Relaxed structures: HfRhCuSi2

In HfRhCuSi2, every Rh atom was replaced by Co, Ru, Pd or Pt. Each began in the structure of HfRhCuSi2, and the atoms and the lattice relaxed within its symmetry.

HfRhCuSi2 (I-4m2), relaxed in AM05 (VASP):
{"group": "I-4m2", "cell": {"a": 3.715, "c": 10.341}, "sites": [["Cu", "2d", 0, 0.5, 0.75], ["Hf", "2a", 0, 0, 0], ["Rh", "2c", 0, 0.5, 0.25], ["Si", "4e", 0, 0, 0.3901]]}

HfRhCuSi2 (I-4m2), relaxed in r2SCAN+rVV10 (our DFT code):
{"group": "I-4m2", "cell": {"a": 3.734, "c": 10.327}, "sites": [["Cu", "2d", 0, 0.5, 0.75], ["Hf", "2a", 0, 0, 0], ["Rh", "2c", 0, 0.5, 0.25], ["Si", "4e", 0, 0, 0.3897]]}

HfRhCuSi2 (I-4m2), relaxed in TM (VASP):
{"group": "I-4m2", "cell": {"a": 3.717, "c": 10.368}, "sites": [["Cu", "2d", 0, 0.5, 0.75], ["Hf", "2a", 0, 0, 0], ["Rh", "2c", 0, 0.5, 0.25], ["Si", "4e", 0, 0, 0.3908]]}

HfRhCuSi2 (I-4m2), relaxed in HSE06 (our DFT code):
{"group": "I-4m2", "cell": {"a": 3.747, "c": 10.35}, "sites": [["Cu", "2d", 0, 0.5, 0.75], ["Hf", "2a", 0, 0, 0], ["Rh", "2c", 0, 0.5, 0.25], ["Si", "4e", 0, 0, 0.3896]]}

HfRhCuSi2 (I-4m2), relaxed in rev-vdW-DF2 (CP2K):
{"group": "I-4m2", "cell": {"a": 3.765, "c": 10.407}, "sites": [["Cu", "2d", 0, 0.5, 0.75], ["Hf", "2a", 0, 0, 0], ["Rh", "2c", 0, 0.5, 0.25], ["Si", "4e", 0, 0, 0.3906]]}

HfCoCuSi2 (I-4m2), relaxed in PBEsol (our DFT code):
{"group": "I-4m2", "cell": {"a": 3.668, "c": 9.962}, "sites": [["Co", "2c", 0, 0.5, 0.25], ["Cu", "2d", 0, 0.5, 0.75], ["Hf", "2a", 0, 0, 0], ["Si", "4e", 0, 0, 0.3848]]}

HfCoCuSi2 (I-4m2), relaxed in AM05 (VASP):
{"group": "I-4m2", "cell": {"a": 3.658, "c": 9.971}, "sites": [["Co", "2c", 0, 0.5, 0.25], ["Cu", "2d", 0, 0.5, 0.75], ["Hf", "2a", 0, 0, 0], ["Si", "4e", 0, 0, 0.3852]]}

HfCoCuSi2 (I-4m2), relaxed in r2SCAN+rVV10 (our DFT code):
{"group": "I-4m2", "cell": {"a": 3.672, "c": 9.959}, "sites": [["Co", "2c", 0, 0.5, 0.25], ["Cu", "2d", 0, 0.5, 0.75], ["Hf", "2a", 0, 0, 0], ["Si", "4e", 0, 0, 0.3847]]}

HfCoCuSi2 (I-4m2), relaxed in TM (VASP):
{"group": "I-4m2", "cell": {"a": 3.657, "c": 9.992}, "sites": [["Co", "2c", 0, 0.5, 0.25], ["Cu", "2d", 0, 0.5, 0.75], ["Hf", "2a", 0, 0, 0], ["Si", "4e", 0, 0, 0.3858]]}

HfCoCuSi2 (I-4m2), relaxed in HSE06 (our DFT code):
{"group": "I-4m2", "cell": {"a": 3.691, "c": 9.945}, "sites": [["Co", "2c", 0, 0.5, 0.25], ["Cu", "2d", 0, 0.5, 0.75], ["Hf", "2a", 0, 0, 0], ["Si", "4e", 0, 0, 0.3842]]}

HfRuCuSi2 (I-4m2), relaxed in PBEsol (our DFT code):
{"group": "I-4m2", "cell": {"a": 3.725, "c": 10.343}, "sites": [["Cu", "2d", 0, 0.5, 0.75], ["Hf", "2a", 0, 0, 0], ["Ru", "2c", 0, 0.5, 0.25], ["Si", "4e", 0, 0, 0.3892]]}

HfRuCuSi2 (I-4m2), relaxed in AM05 (VASP):
{"group": "I-4m2", "cell": {"a": 3.715, "c": 10.358}, "sites": [["Cu", "2d", 0, 0.5, 0.75], ["Hf", "2a", 0, 0, 0], ["Ru", "2c", 0, 0.5, 0.25], ["Si", "4e", 0, 0, 0.3896]]}

HfRuCuSi2 (I-4m2), relaxed in r2SCAN+rVV10 (our DFT code):
{"group": "I-4m2", "cell": {"a": 3.734, "c": 10.333}, "sites": [["Cu", "2d", 0, 0.5, 0.75], ["Hf", "2a", 0, 0, 0], ["Ru", "2c", 0, 0.5, 0.25], ["Si", "4e", 0, 0, 0.3891]]}

HfRuCuSi2 (I-4m2), relaxed in TM (VASP):
{"group": "I-4m2", "cell": {"a": 3.716, "c": 10.385}, "sites": [["Cu", "2d", 0, 0.5, 0.75], ["Hf", "2a", 0, 0, 0], ["Ru", "2c", 0, 0.5, 0.25], ["Si", "4e", 0, 0, 0.3902]]}

HfRuCuSi2 (I-4m2), relaxed in HSE06 (our DFT code):
{"group": "I-4m2", "cell": {"a": 3.744, "c": 10.35}, "sites": [["Cu", "2d", 0, 0.5, 0.75], ["Hf", "2a", 0, 0, 0], ["Ru", "2c", 0, 0.5, 0.25], ["Si", "4e", 0, 0, 0.3889]]}

HfPdCuSi2 (I-4m2), relaxed in AM05 (VASP):
{"group": "I-4m2", "cell": {"a": 3.751, "c": 10.33}, "sites": [["Cu", "2d", 0, 0.5, 0.75], ["Hf", "2a", 0, 0, 0], ["Pd", "2c", 0, 0.5, 0.25], ["Si", "4e", 0, 0, 0.3906]]}

HfPdCuSi2 (I-4m2), relaxed in r2SCAN+rVV10 (our DFT code):
{"group": "I-4m2", "cell": {"a": 3.766, "c": 10.343}, "sites": [["Cu", "2d", 0, 0.5, 0.75], ["Hf", "2a", 0, 0, 0], ["Pd", "2c", 0, 0.5, 0.25], ["Si", "4e", 0, 0, 0.3906]]}

HfPdCuSi2 (I-4m2), relaxed in TM (VASP):
{"group": "I-4m2", "cell": {"a": 3.749, "c": 10.369}, "sites": [["Cu", "2d", 0, 0.5, 0.75], ["Hf", "2a", 0, 0, 0], ["Pd", "2c", 0, 0.5, 0.25], ["Si", "4e", 0, 0, 0.3914]]}

HfPtCuSi2 (I-4m2), relaxed in PBEsol (our DFT code):
{"group": "I-4m2", "cell": {"a": 3.798, "c": 10.236}, "sites": [["Cu", "2d", 0, 0.5, 0.75], ["Hf", "2a", 0, 0, 0], ["Pt", "2c", 0, 0.5, 0.25], ["Si", "4e", 0, 0, 0.3898]]}

HfPtCuSi2 (I-4m2), relaxed in AM05 (VASP):
{"group": "I-4m2", "cell": {"a": 3.787, "c": 10.233}, "sites": [["Cu", "2d", 0, 0.5, 0.75], ["Hf", "2a", 0, 0, 0], ["Pt", "2c", 0, 0.5, 0.25], ["Si", "4e", 0, 0, 0.39]]}

HfPtCuSi2 (I-4m2), relaxed in r2SCAN+rVV10 (our DFT code):
{"group": "I-4m2", "cell": {"a": 3.803, "c": 10.236}, "sites": [["Cu", "2d", 0, 0.5, 0.75], ["Hf", "2a", 0, 0, 0], ["Pt", "2c", 0, 0.5, 0.25], ["Si", "4e", 0, 0, 0.3899]]}

HfPtCuSi2 (I-4m2), relaxed in TM (VASP):
{"group": "I-4m2", "cell": {"a": 3.782, "c": 10.263}, "sites": [["Cu", "2d", 0, 0.5, 0.75], ["Hf", "2a", 0, 0, 0], ["Pt", "2c", 0, 0.5, 0.25], ["Si", "4e", 0, 0, 0.3907]]}

HfPtCuSi2 (I-4m2), relaxed in HSE06 (our DFT code):
{"group": "I-4m2", "cell": {"a": 3.828, "c": 10.225}, "sites": [["Cu", "2d", 0, 0.5, 0.75], ["Hf", "2a", 0, 0, 0], ["Pt", "2c", 0, 0.5, 0.25], ["Si", "4e", 0, 0, 0.3896]]}

HfPtCuSi2 (I-4m2), relaxed in rev-vdW-DF2 (CP2K):
{"group": "I-4m2", "cell": {"a": 3.847, "c": 10.245}, "sites": [["Cu", "2d", 0, 0.5, 0.75], ["Hf", "2a", 0, 0, 0], ["Pt", "2c", 0, 0.5, 0.25], ["Si", "4e", 0, 0, 0.39]]}

HfCoCuSi2 (I-4m2), held on the lattice of HfRhCuSi2, relaxed in r2SCAN (our DFT code):
{"group": "I-4m2", "cell": {"a": 3.745, "c": 10.338}, "sites": [["Co", "2c", 0, 0.5, 0.25], ["Cu", "2d", 0, 0.5, 0.75], ["Hf", "2a", 0, 0, 0], ["Si", "4e", 0, 0, 0.3849]]}

HfCoCuSi2 (I-4m2), held on the lattice of HfRhCuSi2, relaxed in PBEsol (our DFT code):
{"group": "I-4m2", "cell": {"a": 3.727, "c": 10.324}, "sites": [["Co", "2c", 0, 0.5, 0.25], ["Cu", "2d", 0, 0.5, 0.75], ["Hf", "2a", 0, 0, 0], ["Si", "4e", 0, 0, 0.3851]]}

HfCoCuSi2 (I-4m2), held on the lattice of HfRhCuSi2, relaxed in AM05 (VASP):
{"group": "I-4m2", "cell": {"a": 3.715, "c": 10.342}, "sites": [["Co", "2c", 0, 0.5, 0.25], ["Cu", "2d", 0, 0.5, 0.75], ["Hf", "2a", 0, 0, 0], ["Si", "4e", 0, 0, 0.3856]]}

HfCoCuSi2 (I-4m2), held on the lattice of HfRhCuSi2, relaxed in r2SCAN+rVV10 (our DFT code):
{"group": "I-4m2", "cell": {"a": 3.734, "c": 10.327}, "sites": [["Co", "2c", 0, 0.5, 0.25], ["Cu", "2d", 0, 0.5, 0.75], ["Hf", "2a", 0, 0, 0], ["Si", "4e", 0, 0, 0.385]]}

HfCoCuSi2 (I-4m2), held on the lattice of HfRhCuSi2, relaxed in TM (VASP):
{"group": "I-4m2", "cell": {"a": 3.717, "c": 10.368}, "sites": [["Co", "2c", 0, 0.5, 0.25], ["Cu", "2d", 0, 0.5, 0.75], ["Hf", "2a", 0, 0, 0], ["Si", "4e", 0, 0, 0.3863]]}

HfCoCuSi2 (I-4m2), held on the lattice of HfRhCuSi2, relaxed in HSE06 (our DFT code):
{"group": "I-4m2", "cell": {"a": 3.747, "c": 10.35}, "sites": [["Co", "2c", 0, 0.5, 0.25], ["Cu", "2d", 0, 0.5, 0.75], ["Hf", "2a", 0, 0, 0], ["Si", "4e", 0, 0, 0.3849]]}
